B4P2BiSb (P3m1)

This crystal was modelled from Al4P2AsSb (P3m1; itself made from AlP by substitution) by replacing Al by B, then replacing As by Bi.

How was it computed?
Structure relaxed by r2SCAN in the program VASP. Also run on that structure: RPA@r2SCAN (VASP). Relaxed separately: PBEsol (GPAW) and the machine-learned potential PET-OMAD-S.

Computing times, on virtual CPUs of a shared AMD EPYC server
Method | k-points | One run
r2SCAN (VASP) | 12×12×3 | not given
PBEsol (GPAW) | 12×12×3 | 2.9 min on 2 CPUs
rSCAN (GPAW) | 12×12×3 | 4.1 min on 6 CPUs
HLE17 (VASP) | 12×12×3 | not given
HSE06 (VASP) | 12×12×4 | not given
RPA@r2SCAN (VASP) | n/a | not given
PET-OMAD-S | n/a | under 1 s on 1 CPU
One run is the wall time to compute the 8-atom cell from scratch, at fixed geometry with those k-points, plus any analysis of its bands, orbitals and charges, which differs between methods. HSE06 (VASP) takes its exact exchange from every second k-point along each axis. The RPA's time for a cell covers about twenty starts of its program, on the primitive cell and several k-meshes, which count as one run.

The formation energy's elemental references include orthorhombic P. The RPA's numerical error is about 5 meV per atom in a crystal with a clear gap and 15 in one without, or at times three times that, so it doesn't resolve smaller differences. Optical values are for the mean permittivity over polarisations, from direct transitions, broadened by 0.1 eV or more, and lack excitons, local fields and phonons. They have a k-mesh of their own (22×22×6), which can leave them a few per cent off. Free electrons have Gaussian fillings of 0.2 eV here, and an assumed damping of 0.1 eV. In tests on transparent crystals, the index at 589 nm was typically 11% too high in PBEsol and 6% too high in r2SCAN. In tests on known metals, the reflectance of orange or red light was typically 5 points off, but up to 30 in coloured ones such as copper and gold. In tests on known crystals, the index and extinction at 193 nm were typically 0.1 off, and at times 0.6.

Where are the atoms?
The crystal is trigonal (P3m1). Its primitive cell in extended XYZ format, in Å:
8
Lattice="3.4951 0 0 -1.7475 3.0268 0 0 0 11.6203" pbc="T T T"
B 0 2.018 11.342
B 1.748 1.009 2.858
B 0 2.018 6.177
B 1.748 1.009 8.746
P 0 2.018 8.105
P 1.748 1.009 10.735
Bi 1.748 1.009 5.204
Sb 0 2.018 2.03

What does the calculation predict?
Formation energy (eV/atom): r2SCAN gives 0.267, PBEsol gives 0.275, RPA@r2SCAN gives 0.210, PET-OMAD-S gives 0.266
Volume per atom (Å³): r2SCAN gives 15.37, PBEsol gives 15.08, PET-OMAD-S gives 15.08
Reflectance at 589 nm (%): r2SCAN gives 30.6, PBEsol gives 33.3
Refractive index at 589 nm: r2SCAN gives 3.47, PBEsol gives 3.72
Extinction coefficient at 193 nm: r2SCAN gives 3.37, PBEsol gives 3.22
Bulk modulus (GPa): PET-OMAD-S gives 121

It has no band gap in r2SCAN.

What is known of its stability?
At 0 K, PET-OMAD-S finds no imaginary vibration in a supercell of 32 atoms. In r2SCAN it is unstable against its elements.